Relaxed structures: CrMnTe2

In CrMnTe2, every Te atom was replaced by S or Se. Each began in the structure of CrMnTe2, and the atoms and the lattice relaxed within its symmetry.

CrMnTe2 (P4/mmm), spin-polarized, relaxed in PBE (Quantum ESPRESSO):
{"group": "P4/mmm", "cell": {"a": 4.065, "c": 5.753}, "sites": [["Cr", "1d", 0.5, 0.5, 0.5], ["Mn", "1a", 0, 0, 0], ["Te", "1b", 0, 0, 0.5], ["Te", "1c", 0.5, 0.5, 0]]}
